Computed properties of Nb2VAu (P4/mmm)

This crystal was derived from Ti2VAu (P4/mmm) by replacing Ti by Nb.

Our DFT code relaxed the cell in r2SCAN, with our DFT code's soft PAW datasets, plane waves to 500 eV, Gaussian smearing of 0.1 eV. A copy was also relaxed with PBEsol (our DFT code).

Computing times, on virtual CPUs of a shared AMD EPYC server
Method | k-points | One run
r2SCAN (our DFT code) | 12×12×6 | 42 s on 1 CPU
PBEsol (our DFT code) | 12×12×6 | 21 s on 1 CPU
rSCAN (Quantum ESPRESSO) | 12×12×6 | not given
mBEEF (VASP) | 12×12×6 | not given
HSE06 (our DFT code) | 10×10×5 | 37 s on 4 CPUs
One run is the wall time to compute the 4-atom cell from scratch, at fixed geometry with those k-points, plus any analysis of its bands, orbitals and charges, which differs between methods.

The plasma energy is the unscreened one, from the bands' slopes on the Fermi surface, which was sampled on a fine grid of its own, and not on the k-mesh. It is not the plasmon's energy, which is shifted by transitions between bands. Among metals that have been measured, Drude fits to optical data mostly come within 10% of such values for simple and noble metals. They are up to about 40% lower for transition metals and their compounds, and lower still for strongly correlated ones. The mean over directions is a root mean square. Spin-orbit coupling can matter with Au: in tests on metals with 5d elements, it lowered the plasma energy by 5% typically and 17% at most. The product ρλ of resistivity and mean free path follows from the Fermi surface alone, which was sampled on a fine grid of its own, and not on the k-mesh. It assumes one mean free path λ for all electrons, and gives neither ρ nor λ by itself. The smaller it is, the less resistivity a thin film's or wire's surfaces add. As a guide to real films it is rough: among metals that have been measured, fits to resistivity against thickness match it for some, and are larger for most, at times tenfold. The mean over directions is a harmonic one. Spin-orbit coupling can matter with Au: in tests on W and Pt, it raised ρλ by 10 to 25%.

data_Nb2VAu
_symmetry_space_group_name_H-M 'P4/mmm'
_symmetry_Int_Tables_number 123
_cell_length_a 3.241
_cell_length_b 3.241
_cell_length_c 6.368
_cell_angle_alpha 90
_cell_angle_beta 90
_cell_angle_gamma 90
loop_
_atom_site_label
_atom_site_fract_x
_atom_site_fract_y
_atom_site_fract_z
Nb1 0 0 0.2249
V1 0.5 0.5 0
Au1 0.5 0.5 0.5

Property | r2SCAN | PBEsol
Formation energy (eV/atom) | −0.055 | −0.047
Volume per atom (Å³) | 16.72 | 16.33
Drude plasma energy (mean over directions), in eV | 5.06 | 5.09
Resistivity times mean free path, ρλ (mean over directions), in 10⁻¹⁶ Ω m² | 9.11 | 8.85

It has no band gap in r2SCAN, and the states at the Fermi level are mainly Nb d and V d. It has none in HSE06 either. The machine-learned potential SevenNet-0 has no result, as it relaxes the crystal to another structure.

At 0 K, PBEsol finds an imaginary vibration in a supercell of 128 atoms, which may only come from too few k-points, though PBEsol in the program VASP finds no imaginary vibration at the zone centre.